Relaxed structures: AlN

Shear strain was applied to AlN between [0001] and [11-20]. The strain is the decrease of the right angle between them, in hundredths of a radian. Only the atoms relaxed in the strained cells.

AlN (P63mc), relaxed in PW91 (GPAW):
{"group": "P6_3mc", "cell": {"a": 3.131, "c": 5.022}, "sites": [["Al", "2b", "1/3", "2/3", 0.9993], ["N", "2b", "1/3", "2/3", 0.3807]]}

AlN (P63mc), +1.2% shear strain between [0001] and [11-20], relaxed in r2SCAN (VASP):
{"group": "Cc", "cell": {"a": 3.105, "b": 5.378, "c": 4.975, "beta": 90.69}, "sites": [["Al", "4a", 0.4994, "1/6", 0.5008], ["N", "4a", 0.0006, 0.3334, 0.6192]]}

AlN (P63mc), +1.2% shear strain between [0001] and [11-20], relaxed in LDA (VASP):
{"group": "Cc", "cell": {"a": 3.095, "b": 5.36, "c": 4.953, "beta": 90.69}, "sites": [["Al", "4a", 0.4993, 0.1667, 0.501], ["N", "4a", 0.0007, 0.3333, 0.619]]}

AlN (P63mc), +1.2% shear strain between [0001] and [11-20], relaxed in PW91 (GPAW):
{"group": "Cc", "cell": {"a": 3.132, "b": 5.424, "c": 5.023, "beta": 90.69}, "sites": [["Al", "4a", 0.4993, 0.1667, 0.5007], ["N", "4a", 0.0007, 0.3333, 0.6193]]}

AlN (P63mc), +1.2% shear strain between [0001] and [11-20], relaxed in PBEsol (SIESTA):
{"group": "Cc", "cell": {"a": 3.119, "b": 5.402, "c": 5.001, "beta": 90.69}, "sites": [["Al", "4a", 0.4993, 0.1667, 0.5008], ["N", "4a", 0.0007, 0.3333, 0.6192]]}

AlN (P63mc), +2.4% shear strain between [0001] and [11-20], relaxed in r2SCAN (VASP):
{"group": "Cc", "cell": {"a": 3.105, "b": 5.378, "c": 4.976, "beta": 91.38}, "sites": [["Al", "4a", 0.4987, 0.1667, 0.5008], ["N", "4a", 0.0013, 0.3334, 0.6192]]}

AlN (P63mc), +2.4% shear strain between [0001] and [11-20], relaxed in LDA (VASP):
{"group": "Cc", "cell": {"a": 3.095, "b": 5.36, "c": 4.954, "beta": 91.38}, "sites": [["Al", "4a", 0.4986, 0.1667, 0.5009], ["N", "4a", 0.0014, 0.3334, 0.6191]]}

AlN (P63mc), +2.4% shear strain between [0001] and [11-20], relaxed in PW91 (GPAW):
{"group": "Cc", "cell": {"a": 3.132, "b": 5.424, "c": 5.023, "beta": 91.38}, "sites": [["Al", "4a", 0.4987, 0.1667, 0.5006], ["N", "4a", 0.0013, 0.3334, 0.6194]]}

AlN (P63mc), +2.4% shear strain between [0001] and [11-20], relaxed in PBEsol (SIESTA):
{"group": "Cc", "cell": {"a": 3.119, "b": 5.402, "c": 5.001, "beta": 91.38}, "sites": [["Al", "4a", 0.4985, 0.1667, 0.5007], ["N", "4a", 0.0015, 0.3334, 0.6193]]}

AlN (P63mc), +3.6% shear strain between [0001] and [11-20], relaxed in r2SCAN (VASP):
{"group": "Cc", "cell": {"a": 3.105, "b": 5.378, "c": 4.976, "beta": 92.06}, "sites": [["Al", "4a", 0.4981, 0.1667, 0.5008], ["N", "4a", 0.0019, 0.3335, 0.6192]]}

AlN (P63mc), +3.6% shear strain between [0001] and [11-20], relaxed in LDA (VASP):
{"group": "Cc", "cell": {"a": 3.095, "b": 5.36, "c": 4.954, "beta": 92.06}, "sites": [["Al", "4a", 0.4979, 0.1667, 0.5009], ["N", "4a", 0.0021, 0.3335, 0.6191]]}

AlN (P63mc), +3.6% shear strain between [0001] and [11-20], relaxed in PW91 (GPAW):
{"group": "Cc", "cell": {"a": 3.132, "b": 5.424, "c": 5.023, "beta": 92.06}, "sites": [["Al", "4a", 0.498, "1/6", 0.5006], ["N", "4a", 0.002, 0.3335, 0.6194]]}

AlN (P63mc), +3.6% shear strain between [0001] and [11-20], relaxed in PBEsol (SIESTA):
{"group": "Cc", "cell": {"a": 3.12, "b": 5.402, "c": 5.002, "beta": 92.06}, "sites": [["Al", "4a", 0.4978, 0.1667, 0.5007], ["N", "4a", 0.0022, 0.3335, 0.6193]]}
